Cd2Hg3Se2TeS2 (Pm)

This crystal was derived from Cd2Hg3Se2Te3 (R3m; itself made from HgTe by substitution) by replacing 66.7% of the Te by S in an ordered pattern.

How was it computed?
Structure relaxed by PBEsol in the program VASP. Also run on that structure: the hybrid HSE06 (VASP). Relaxed separately: the machine-learned potential PET-OMat-S.

Computing times, on virtual CPUs of a shared Intel Xeon server
Method | k-points | One run
PBEsol (VASP) | 5×3×1 | 8.5 min on 1 CPU
r2SCAN (VASP) | 5×3×1 | 2.4 min on 6 CPUs
mBEEF (VASP) | 5×3×1 | 3 min on 4 CPUs
HSE06 (VASP) | 3×2×1 | 3.6 min on 16 CPUs
sX-LDA (VASP) | 3×2×1 | 5.2 min on 16 CPUs
PET-OMat-S | n/a | under 1 s on 1 CPU
One run is the wall time to compute the 20-atom cell from scratch, at fixed geometry with those k-points, plus any analysis of its bands, orbitals and charges, which differs between methods.

Spin-orbit coupling is left out of the properties listed below, though the crystal holds Hg and Te. The formation energy's elemental references include the S8 molecule.

Where are the atoms?
The crystal is monoclinic (Pm). Its primitive cell in POSCAR format:
Cd2Hg3Se2TeS2
1.0
4.3083 0 0
0 -7.4721 -0.0025
0 2.4848 -17.6135
Se Cd Te S Hg
4 4 2 4 6
Direct
0 0.0548 0.1461
0.5 0.5443 0.1451
0 0.2489 0.7524
0.5 0.7586 0.7573
0.5 0.8937 0.1899
0 0.4056 0.2003
0 0.7825 0.4103
0.5 0.3171 0.3877
0.5 0.9445 0.3485
0.5 0.3536 0.5466
0 0.4551 0.3454
0 0.8407 0.5545
0.5 0.1521 0.9531
0 0.6514 0.9508
0 0.9979 0.9944
0.5 0.4991 0.9932
0 0.1761 0.6013
0.5 0.7153 0.6085
0.5 0.1099 0.8097
0 0.5988 0.805

What does the calculation predict?
Method | Band gap (eV) | Formation energy (eV/atom) | Volume per atom (Å³) | Bulk modulus (GPa)
PBEsol | 0.00 | −0.298 | 28.35 | n/a
HSE06 | 0.27 | n/a | n/a | n/a
PET-OMat-S | n/a | −0.310 | 30.07 | 43

It has no band gap in PBEsol.

What is known of its stability?
At 0 K, PET-OMat-S finds no imaginary vibration in a supercell of 40 atoms. Its PBEsol energy of mixing from Cd2Hg3Se2Te3 and Cd2Hg3Se2S3 in the R3m structure is +16 meV/atom.